Relaxed structures: ScAg

In ScAg, one Ag atom in 16 was replaced by Mg or Au. All runs used one cell of 32 atoms, in which the atoms and the lattice relaxed.

Mg substituting for Ag in ScAg (Pm-3m), 1 in 16, relaxed in r2SCAN (VASP):
{"group": "Fm-3m", "cell": {"a": 13.71}, "sites": [["Ag", "4b", 0, 0, 0.5], ["Ag", "8c", 0.25, 0.25, 0.25], ["Ag", "24d", 0, 0.25, 0.25], ["Ag", "24e", 0, 0, 0.2422], ["Mg", "4a", 0, 0, 0], ["Sc", "32f", 0.1236, 0.1236, 0.3764], ["Sc", "32f", 0.1278, 0.1278, 0.1278]]}

Mg substituting for Ag in ScAg (Pm-3m), 1 in 16, relaxed in PBEsol (VASP):
{"group": "Fm-3m", "cell": {"a": 13.57}, "sites": [["Ag", "4b", 0, 0, 0.5], ["Ag", "8c", 0.25, 0.25, 0.25], ["Ag", "24d", 0, 0.25, 0.25], ["Ag", "24e", 0, 0, 0.2426], ["Mg", "4a", 0, 0, 0], ["Sc", "32f", 0.1237, 0.1237, 0.3763], ["Sc", "32f", 0.1278, 0.1278, 0.1278]]}

Au substituting for Ag in ScAg (Pm-3m), 1 in 16, relaxed in r2SCAN (VASP):
{"group": "Fm-3m", "cell": {"a": 13.665}, "sites": [["Ag", "4b", 0, 0, 0.5], ["Ag", "8c", 0.25, 0.25, 0.25], ["Ag", "24d", 0, 0.25, 0.25], ["Ag", "24e", 0, 0, 0.2533], ["Au", "4a", 0, 0, 0], ["Sc", "32f", 0.1237, 0.1237, 0.1237], ["Sc", "32f", 0.1257, 0.1257, 0.3743]]}

Au substituting for Ag in ScAg (Pm-3m), 1 in 16, relaxed in PBEsol (VASP):
{"group": "Fm-3m", "cell": {"a": 13.528}, "sites": [["Ag", "4b", 0, 0, 0.5], ["Ag", "8c", 0.25, 0.25, 0.25], ["Ag", "24d", 0, 0.25, 0.25], ["Ag", "24e", 0, 0, 0.2528], ["Au", "4a", 0, 0, 0], ["Sc", "32f", 0.1239, 0.1239, 0.1239], ["Sc", "32f", 0.1255, 0.1255, 0.3745]]}
